Relaxed structures: SrTaP2Cl

In SrTaP2Cl, every Cl atom was replaced by Br or I. Each began in the structure of SrTaP2Cl, and the atoms and the lattice relaxed within its symmetry.

SrTaP2Br (Ima2), held on the lattice of SrTaP2Cl, relaxed in PBEsol (VASP):
{"group": "Ima2", "cell": {"a": 9.753, "b": 6.94, "c": 6.724}, "sites": [["Br", "4b", 0.25, 0.6705, 0.5795], ["P", "4a", 0, 0, 0.7354], ["P", "4b", 0.25, 0.219, 0.4466], ["Sr", "4a", 0, 0, 0.2688], ["Ta", "4b", 0.25, 0.0293, 0.7197]]}
